Relaxed structures from a DFT study of 3C-SiC (F-43m) with Sn on 0.926% of the C sites (4.5×10²⁰ cm⁻³); periodic array of neutral dopants, at the undoped r2SCAN lattice

They can include metastable forms, forms that only their symmetry keeps from distorting, and reference structures, such as a clean host or a free molecule. Many lattices were held, and may come from another functional.

A doped cell (107 C, 108 Si and 1 Sn atoms), relaxed in r2SCAN on the undoped crystal's lattice:
216
Lattice="13.07 0 0 0 13.07 0 0 0 13.07" pbc="T T T"
Si 4.374 0.005 0.005
Si 8.71 0.004 0.004
Si 2.183 2.196 0.005
Si 6.542 2.187 0.003
Si 10.839 2.231 0.004
Si 4.365 4.363 0.003
Si 8.7 4.37 0.003
Si 13.066 4.36 0.004
Si 2.182 6.532 0.004
Si 6.548 6.522 0.003
Si 10.883 6.528 0.003
Si 4.409 8.661 0.004
Si 8.707 8.705 0.003
Si 13.065 8.696 0.005
Si 6.538 10.888 0.004
Si 10.874 10.887 0.005
Si 12.841 0.229 0.229
Si 2.407 10.663 0.229
C 5.455 1.095 1.095
C 9.788 1.1 1.1
C 3.274 3.276 1.095
C 7.623 3.274 1.095
C 11.97 3.282 1.1
C 1.089 5.446 1.093
C 5.452 5.445 1.095
C 9.796 5.447 1.095
C 3.278 7.61 1.1
C 7.625 7.618 1.095
C 11.975 7.615 1.095
C 5.46 9.792 1.1
C 9.794 9.796 1.095
C 7.624 11.981 1.093
C 1.09 1.172 1.172
C 1.088 9.719 1.172
C 3.351 11.982 1.172
C 11.898 11.98 1.172
Si 2.183 0.005 2.196
Si 6.542 0.003 2.187
Si 10.839 0.004 2.231
Si 4.36 2.182 2.182
Si 8.705 2.187 2.187
Si 13.067 2.231 2.231
Si 2.182 4.363 2.187
Si 6.536 4.357 2.183
Si 10.883 4.365 2.187
Si 4.365 6.527 2.187
Si 8.713 6.534 2.183
Si 13.067 6.528 2.187
Si 2.182 8.661 2.231
Si 6.543 8.705 2.187
Si 10.888 8.71 2.182
Si 4.409 10.888 2.231
Si 8.707 10.888 2.187
Si 13.065 10.887 2.196
C 3.274 1.095 3.276
C 7.623 1.095 3.274
C 11.97 1.1 3.282
C 1.091 3.3 3.3
C 5.448 3.27 3.27
C 9.798 3.272 3.272
C 3.273 5.445 3.274
C 7.624 5.446 3.27
C 11.975 5.447 3.274
C 1.087 7.592 3.3
C 5.451 7.619 3.272
C 9.8 7.622 3.27
C 3.278 9.792 3.282
C 7.625 9.797 3.274
C 11.975 9.796 3.276
C 1.089 11.981 3.271
C 5.478 11.983 3.3
C 9.77 11.979 3.3
Si 4.365 0.003 4.363
Si 8.7 0.003 4.37
Si 13.066 0.004 4.36
Si 2.182 2.187 4.363
Si 6.536 2.183 4.357
Si 10.883 2.187 4.365
Si 4.362 4.357 4.357
Si 8.711 4.359 4.359
Si 13.067 4.37 4.37
Si 2.181 6.522 4.37
Si 6.538 6.532 4.359
Si 10.887 6.534 4.357
Si 4.365 8.705 4.365
Si 8.713 8.708 4.357
Si 13.067 8.705 4.363
Si 2.182 10.888 4.36
Si 6.548 10.889 4.37
Si 10.883 10.888 4.363
C 1.089 1.093 5.446
C 5.452 1.095 5.445
C 9.796 1.095 5.447
C 3.273 3.274 5.445
C 7.624 3.27 5.446
C 11.975 3.274 5.447
C 1.089 5.446 5.446
C 5.449 5.446 5.446
C 9.8 5.446 5.446
C 3.273 7.618 5.447
C 7.624 7.621 5.446
C 11.975 7.618 5.445
C 1.089 9.799 5.446
C 5.452 9.797 5.447
C 9.796 9.797 5.445
C 3.271 11.981 5.446
C 7.624 11.981 5.446
C 11.977 11.981 5.446
Si 2.182 0.004 6.532
Si 6.548 0.003 6.522
Si 10.883 0.003 6.528
Si 4.365 2.187 6.527
Si 8.713 2.183 6.534
Si 13.067 2.187 6.528
Si 2.181 4.37 6.522
Si 6.538 4.359 6.532
Si 10.887 4.357 6.534
Si 4.362 6.534 6.534
Si 8.711 6.532 6.532
Si 13.067 6.522 6.522
Si 2.182 8.705 6.528
Si 6.536 8.708 6.534
Si 10.883 8.705 6.527
Si 4.365 10.888 6.528
Si 8.7 10.889 6.522
Si 13.066 10.888 6.532
C 3.278 1.1 7.61
C 7.625 1.095 7.618
C 11.975 1.095 7.615
C 1.087 3.3 7.592
C 5.451 3.272 7.619
C 9.8 3.27 7.622
C 3.273 5.447 7.618
C 7.624 5.446 7.621
C 11.975 5.445 7.618
C 1.091 7.592 7.592
C 5.448 7.622 7.622
C 9.798 7.619 7.619
C 3.274 9.796 7.615
C 7.623 9.797 7.618
C 11.97 9.792 7.61
C 1.089 11.981 7.621
C 5.478 11.979 7.592
C 9.77 11.983 7.592
Si 4.409 0.004 8.661
Si 8.707 0.003 8.705
Si 13.065 0.005 8.696
Si 2.182 2.231 8.661
Si 6.543 2.187 8.705
Si 10.888 2.182 8.71
Si 4.365 4.365 8.705
Si 8.713 4.357 8.708
Si 13.067 4.363 8.705
Si 2.182 6.528 8.705
Si 6.536 6.534 8.708
Si 10.883 6.527 8.705
Si 4.36 8.71 8.71
Si 8.705 8.705 8.705
Si 13.067 8.661 8.661
Si 2.183 10.887 8.696
Si 6.542 10.888 8.705
Si 10.839 10.888 8.661
C 1.088 1.172 9.719
C 1.09 9.719 9.719
C 3.351 11.98 9.719
C 11.898 11.982 9.719
C 5.46 1.1 9.792
C 9.794 1.095 9.796
C 3.278 3.282 9.792
C 7.625 3.274 9.797
C 11.975 3.276 9.796
C 1.089 5.446 9.799
C 5.452 5.447 9.797
C 9.796 5.445 9.797
C 3.274 7.615 9.796
C 7.623 7.618 9.797
C 11.97 7.61 9.792
C 5.455 9.796 9.796
C 9.788 9.792 9.792
C 7.624 11.981 9.799
Si 2.407 0.229 10.663
Si 12.841 10.663 10.663
Si 6.538 0.004 10.888
Si 10.874 0.005 10.887
Si 4.409 2.231 10.888
Si 8.707 2.187 10.888
Si 13.065 2.196 10.887
Si 2.182 4.36 10.888
Si 6.548 4.37 10.889
Si 10.883 4.363 10.888
Si 4.365 6.528 10.888
Si 8.7 6.522 10.889
Si 13.066 6.532 10.888
Si 2.183 8.696 10.887
Si 6.542 8.705 10.888
Si 10.839 8.661 10.888
Si 4.374 10.887 10.887
Si 8.71 10.888 10.888
C 7.624 1.093 11.981
C 3.351 1.172 11.982
C 11.898 1.172 11.98
C 1.089 3.271 11.981
C 5.478 3.3 11.983
C 9.77 3.3 11.979
C 3.271 5.446 11.981
C 7.624 5.446 11.981
C 11.977 5.446 11.981
C 1.089 7.621 11.981
C 5.478 7.592 11.979
C 9.77 7.592 11.983
C 3.351 9.719 11.98
C 11.898 9.719 11.982
C 7.624 9.799 11.981
Sn 1.089 11.981 11.981
C 5.449 11.981 11.981
C 9.799 11.981 11.981
